Relaxed structures: BaSi

In BaSi, every Ba atom was replaced by Ca, Sr or Y. Each began in the structure of BaSi, and the atoms and the lattice relaxed within its symmetry.

BaSi (Cmcm), relaxed in PBE (VASP):
{"group": "Cmcm", "cell": {"a": 5.038, "b": 12.081, "c": 4.143}, "sites": [["Ba", "4c", 0, 0.1392, 0.75], ["Si", "4c", 0, 0.4421, 0.75]]}

BaSi (Cmcm), relaxed in optB88-vdW (CP2K):
{"group": "Cmcm", "cell": {"a": 5.045, "b": 12.111, "c": 4.132}, "sites": [["Ba", "4c", 0, 0.1419, 0.75], ["Si", "4c", 0, 0.4414, 0.75]]}

CaSi (Cmcm), relaxed in optB88-vdW (CP2K):
{"group": "Cmcm", "cell": {"a": 4.525, "b": 10.665, "c": 3.889}, "sites": [["Ca", "4c", 0, 0.1394, 0.75], ["Si", "4c", 0, 0.4295, 0.75]]}

SrSi (Cmcm), relaxed in optB88-vdW (CP2K):
{"group": "Cmcm", "cell": {"a": 4.802, "b": 11.307, "c": 4.034}, "sites": [["Si", "4c", 0, 0.4344, 0.75], ["Sr", "4c", 0, 0.1401, 0.75]]}

YSi (Cmcm), relaxed in optB88-vdW (CP2K):
{"group": "Cmcm", "cell": {"a": 4.276, "b": 10.555, "c": 3.845}, "sites": [["Si", "4c", 0, 0.4224, 0.75], ["Y", "4c", 0, 0.1406, 0.75]]}

SrSi (Cmcm), held on the lattice of BaSi, relaxed in PBEsol (our DFT code):
{"group": "Cmcm", "cell": {"a": 4.95, "b": 11.895, "c": 4.081}, "sites": [["Si", "4c", 0, 0.4382, 0.75], ["Sr", "4c", 0, 0.1361, 0.75]]}

SrSi (Cmcm), held on the lattice of BaSi, relaxed in PBE (VASP):
{"group": "Cmcm", "cell": {"a": 5.037, "b": 12.082, "c": 4.143}, "sites": [["Si", "4c", 0, 0.4386, 0.75], ["Sr", "4c", 0, 0.1354, 0.75]]}

SrSi (Cmcm), held on the lattice of BaSi, relaxed in r2SCAN (our DFT code):
{"group": "Cmcm", "cell": {"a": 5.071, "b": 12.025, "c": 4.148}, "sites": [["Si", "4c", 0, 0.4386, 0.75], ["Sr", "4c", 0, 0.1341, 0.75]]}

SrSi (Cmcm), held on the lattice of BaSi, relaxed in optB88-vdW (CP2K):
{"group": "Cmcm", "cell": {"a": 5.045, "b": 12.113, "c": 4.131}, "sites": [["Si", "4c", 0, 0.4368, 0.75], ["Sr", "4c", 0, 0.1365, 0.75]]}
